Relaxed structures: BeP2

In BeP2, one P atom in 16 (site 1 of 5) was replaced by V, Rh or Ir. All runs used one cell of 24 atoms, in which the atoms and the lattice relaxed.

V substituting for P (site 1 of 5) in BeP2 (C2/c), 1 in 16, spin-polarized, relaxed in HSE06:
24
Lattice="5.0366 -5.0204 0.0249 5.0366 5.0204 0.0249 -2.4781 0 7.5646" pbc="T T T"
Be 3.173 0.554 0.541
Be 5.732 3.126 0.609
P 5.661 -1.89 0.662
P 8.175 0.592 0.706
P 1.963 1.836 1.844
P 4.417 -0.554 1.916
P 4.417 4.308 1.916
P 6.871 1.836 1.988
P 0.659 0.592 3.126
P 3.173 -1.89 3.17
Be 3.102 3.126 3.223
Be 5.661 0.554 3.291
Be 4.676 -2.941 4.185
Be 1.906 -0.635 4.364
P 4.39 1.869 4.405
P 6.905 -0.669 4.453
P 0.692 -1.921 5.631
V 3.178 -4.158 5.698
P 3.178 0.56 5.698
P 5.664 -1.921 5.766
P -0.549 -0.669 6.943
Be 4.45 -0.635 7.033
P 1.966 1.869 6.992
Be 1.68 -2.941 7.211

V substituting for P (site 1 of 5) in BeP2 (C2/c), 1 in 16, spin-polarized, relaxed in PBEsol:
24
Lattice="5.0202 -4.9868 0.0177 5.0202 4.9868 0.0177 -2.4806 0 7.5158" pbc="T T T"
Be 3.154 0.551 0.533
P 5.64 -1.904 0.625
Be 5.717 3.119 0.588
P 8.134 0.563 0.68
P 1.972 1.823 1.836
P 4.4 -0.556 1.897
P 4.4 4.253 1.897
P 6.828 1.823 1.957
P 0.666 0.563 3.114
P 3.16 -1.904 3.169
Be 3.084 3.119 3.205
Be 5.646 0.551 3.26
Be 4.704 -2.911 4.131
Be 1.902 -0.651 4.337
P 4.357 1.845 4.346
P 6.917 -0.618 4.455
P 0.674 -1.91 5.581
V 3.16 -4.042 5.655
P 5.646 -1.91 5.728
P 3.16 0.532 5.655
P -0.597 -0.618 6.854
Be 4.418 -0.651 6.972
P 1.962 1.845 6.963
Be 1.615 -2.911 7.178

V substituting for P (site 1 of 5) in BeP2 (C2/c), 1 in 16, spin-polarized, relaxed in r2SCAN:
24
Lattice="5.0496 -5.0389 0.0222 5.0496 5.0389 0.0222 -2.4886 0 7.5718" pbc="T T T"
Be 3.176 0.563 0.542
Be 5.742 3.142 0.605
P 5.673 -1.898 0.653
P 8.197 0.595 0.696
P 1.965 1.849 1.849
P 4.427 -0.556 1.915
P 4.427 4.327 1.915
P 6.89 1.849 1.981
P 0.658 0.595 3.134
P 3.181 -1.898 3.177
Be 3.113 3.142 3.225
Be 5.679 0.563 3.288
Be 4.674 -2.963 4.197
Be 1.908 -0.638 4.367
P 4.4 1.875 4.404
P 6.925 -0.668 4.457
P 0.691 -1.928 5.637
V 3.183 -4.193 5.701
P 3.183 0.563 5.701
P 5.675 -1.928 5.765
P -0.559 -0.668 6.945
Be 4.458 -0.638 7.035
P 1.966 1.875 6.998
Be 1.692 -2.963 7.205

V substituting for P (site 1 of 5) in BeP2 (C2/c), 1 in 16, spin-polarized, relaxed in r2SCAN+rVV10:
24
Lattice="5.0392 -5.027 0.0231 5.0392 5.027 0.0231 -2.482 0 7.5538" pbc="T T T"
Be 3.169 0.561 0.542
Be 5.732 3.135 0.604
P 5.663 -1.896 0.65
P 8.18 0.589 0.694
P 1.963 1.843 1.846
P 4.419 -0.554 1.912
P 4.419 4.312 1.912
P 6.874 1.843 1.977
P 0.657 0.589 3.129
P 3.175 -1.896 3.173
Be 3.106 3.135 3.219
Be 5.668 0.561 3.281
Be 4.671 -2.952 4.185
Be 1.906 -0.639 4.358
P 4.39 1.869 4.391
P 6.916 -0.66 4.452
P 0.689 -1.924 5.622
V 3.178 -4.165 5.688
P 3.178 0.557 5.688
P 5.666 -1.924 5.755
P -0.561 -0.66 6.924
Be 4.45 -0.639 7.019
P 1.965 1.869 6.986
Be 1.684 -2.952 7.192

Rh substituting for P (site 1 of 5) in BeP2 (C2/c), 1 in 16, relaxed in HSE06:
24
Lattice="5.0139 -5.0008 -0.0003 5.0139 5.0008 -0.0003 -2.5045 0 7.4922" pbc="T T T"
Be 3.126 0.593 0.531
P 5.631 -1.9 0.602
P 8.139 0.609 0.641
Be 5.675 3.14 0.563
P 1.939 1.86 1.846
P 4.388 -0.591 1.873
P 6.836 1.86 1.899
P 4.388 4.307 1.873
P 3.145 -1.9 3.144
P 0.637 0.609 3.105
Be 5.649 0.593 3.214
Be 3.101 3.14 3.182
Be 4.504 -3.079 4.253
Be 1.875 -0.63 4.3
P 4.353 1.867 4.335
P 6.929 -0.613 4.418
Rh 3.135 -4.205 5.619
P 0.645 -1.883 5.576
P 3.135 0.561 5.619
P 5.626 -1.883 5.662
P -0.658 -0.613 6.82
Be 4.396 -0.63 6.938
P 1.918 1.867 6.903
Be 1.767 -3.079 6.985

Rh substituting for P (site 1 of 5) in BeP2 (C2/c), 1 in 16, relaxed in PBEsol:
24
Lattice="5 -4.9903 0.0008 5 4.9903 0.0008 -2.4959 0 7.4554" pbc="T T T"
Be 3.121 0.598 0.534
P 5.615 -1.893 0.585
P 8.119 0.608 0.626
Be 5.662 3.137 0.567
P 1.941 1.859 1.836
P 4.376 -0.579 1.865
P 6.811 1.859 1.893
P 4.376 4.29 1.865
P 3.137 -1.893 3.144
P 0.633 0.608 3.104
Be 5.631 0.598 3.195
Be 3.09 3.137 3.162
Be 4.48 -3.078 4.246
Be 1.872 -0.625 4.279
P 4.339 1.865 4.302
P 6.901 -0.612 4.39
P 0.66 -1.882 5.543
Rh 3.128 -4.215 5.592
P 5.596 -1.882 5.641
P 3.128 0.551 5.592
P -0.645 -0.612 6.795
Be 1.776 -3.078 6.939
Be 4.384 -0.625 6.905
P 1.917 1.865 6.883

Rh substituting for P (site 1 of 5) in BeP2 (C2/c), 1 in 16, relaxed in r2SCAN:
24
Lattice="5.0288 -5.0188 0.0011 5.0288 5.0188 0.0011 -2.5098 0 7.5068" pbc="T T T"
Be 3.138 0.6 0.536
P 5.648 -1.903 0.602
P 8.167 0.615 0.639
Be 5.69 3.153 0.567
P 4.401 -0.592 1.878
P 1.942 1.87 1.851
P 6.86 1.87 1.904
P 4.401 4.328 1.878
P 0.636 0.615 3.117
P 3.155 -1.903 3.154
Be 5.665 0.6 3.219
Be 3.113 3.153 3.188
Be 4.503 -3.096 4.27
Be 1.881 -0.629 4.308
P 4.369 1.877 4.345
P 6.939 -0.621 4.421
Rh 3.146 -4.248 5.631
P 0.656 -1.893 5.589
P 3.146 0.566 5.631
P 5.637 -1.893 5.674
P -0.646 -0.621 6.842
P 1.924 1.877 6.917
Be 1.79 -3.096 6.992
Be 4.412 -0.629 6.954

Rh substituting for P (site 1 of 5) in BeP2 (C2/c), 1 in 16, relaxed in r2SCAN+rVV10:
24
Lattice="5.0182 -5.008 0.0013 5.0182 5.008 0.0013 -2.5042 0 7.4897" pbc="T T T"
Be 3.132 0.599 0.536
P 5.636 -1.9 0.599
P 8.149 0.612 0.636
Be 5.679 3.147 0.567
P 1.94 1.865 1.847
P 4.392 -0.589 1.874
P 6.844 1.865 1.9
P 4.392 4.316 1.874
P 3.148 -1.9 3.149
P 0.635 0.612 3.111
Be 5.652 0.599 3.211
Be 3.105 3.147 3.18
Be 4.496 -3.088 4.261
Be 1.877 -0.628 4.3
P 4.359 1.872 4.333
P 6.926 -0.618 4.411
Rh 3.14 -4.232 5.619
P 0.655 -1.889 5.575
P 3.14 0.562 5.619
P 5.625 -1.889 5.662
P -0.646 -0.618 6.826
Be 4.403 -0.628 6.938
P 1.921 1.872 6.904
Be 1.784 -3.088 6.976

Ir substituting for P (site 1 of 5) in BeP2 (C2/c), 1 in 16, relaxed in HSE06:
24
Lattice="5.0156 -5.0092 0.0063 5.0156 5.0092 0.0063 -2.4954 0 7.5029" pbc="T T T"
Be 3.141 0.61 0.549
P 5.633 -1.886 0.61
P 8.154 0.629 0.647
Be 5.673 3.145 0.587
P 1.934 1.873 1.849
P 4.392 -0.583 1.882
P 6.849 1.873 1.915
P 4.392 4.331 1.882
P 0.629 0.629 3.117
P 3.15 -1.886 3.154
Be 5.643 0.61 3.215
Be 3.11 3.145 3.177
Be 4.455 -3.105 4.299
Be 1.88 -0.612 4.303
P 6.893 -0.642 4.408
P 4.362 1.884 4.353
Ir 3.144 -4.323 5.633
P 0.682 -1.895 5.58
P 3.144 0.573 5.633
P 5.606 -1.895 5.687
P -0.605 -0.642 6.859
P 1.926 1.884 6.914
Be 1.833 -3.105 6.968
Be 4.408 -0.612 6.964

Ir substituting for P (site 1 of 5) in BeP2 (C2/c), 1 in 16, relaxed in PBEsol:
24
Lattice="5.001 -4.9983 0.0062 5.001 4.9983 0.0062 -2.4883 0 7.4677" pbc="T T T"
Be 3.133 0.613 0.55
P 5.617 -1.879 0.593
P 8.133 0.628 0.631
Be 5.659 3.142 0.587
P 1.936 1.871 1.84
P 4.379 -0.572 1.873
P 6.822 1.871 1.907
P 4.379 4.312 1.873
P 0.625 0.628 3.116
P 3.141 -1.879 3.153
Be 5.625 0.613 3.197
Be 3.099 3.142 3.159
Be 4.432 -3.102 4.288
Be 1.876 -0.607 4.283
P 4.346 1.881 4.32
P 6.864 -0.642 4.38
P 0.696 -1.895 5.548
Ir 3.135 -4.324 5.607
P 3.135 0.563 5.607
P 5.574 -1.895 5.666
P -0.594 -0.642 6.834
Be 1.838 -3.102 6.926
Be 4.394 -0.607 6.931
P 1.923 1.881 6.894

Ir substituting for P (site 1 of 5) in BeP2 (C2/c), 1 in 16, relaxed in r2SCAN:
24
Lattice="5.0307 -5.0259 0.0066 5.0307 5.0259 0.0066 -2.5025 0 7.5181" pbc="T T T"
P 5.651 -1.891 0.609
Be 3.151 0.614 0.552
P 8.18 0.633 0.645
Be 5.689 3.158 0.588
P 4.405 -0.586 1.886
P 1.938 1.881 1.854
P 6.872 1.881 1.918
P 4.405 4.348 1.886
P 0.63 0.633 3.127
P 3.159 -1.891 3.163
Be 5.659 0.614 3.22
Be 3.121 3.158 3.184
Be 4.459 -3.12 4.314
Be 1.885 -0.613 4.312
P 6.91 -0.645 4.414
P 4.376 1.892 4.362
Ir 3.154 -4.35 5.645
P 0.687 -1.903 5.593
P 3.154 0.577 5.645
P 5.62 -1.903 5.697
P -0.602 -0.645 6.876
P 1.931 1.892 6.929
Be 1.849 -3.12 6.977
Be 4.422 -0.613 6.978

Ir substituting for P (site 1 of 5) in BeP2 (C2/c), 1 in 16, relaxed in r2SCAN+rVV10:
24
Lattice="5.02 -5.0153 0.0069 5.02 5.0153 0.0069 -2.4967 0 7.5005" pbc="T T T"
P 5.639 -1.887 0.606
Be 3.145 0.613 0.552
P 8.163 0.63 0.642
Be 5.678 3.151 0.588
P 1.936 1.877 1.85
P 4.396 -0.583 1.882
P 6.856 1.877 1.914
P 4.396 4.336 1.882
P 0.628 0.63 3.122
P 3.153 -1.887 3.158
Be 5.647 0.613 3.212
Be 3.114 3.151 3.176
Be 4.45 -3.112 4.304
Be 1.882 -0.611 4.303
P 4.366 1.887 4.35
P 6.895 -0.643 4.403
Ir 3.147 -4.338 5.632
P 0.688 -1.899 5.579
P 3.147 0.573 5.632
P 5.607 -1.899 5.685
P -0.6 -0.643 6.861
P 1.929 1.887 6.915
Be 1.844 -3.112 6.96
Be 4.413 -0.611 6.962
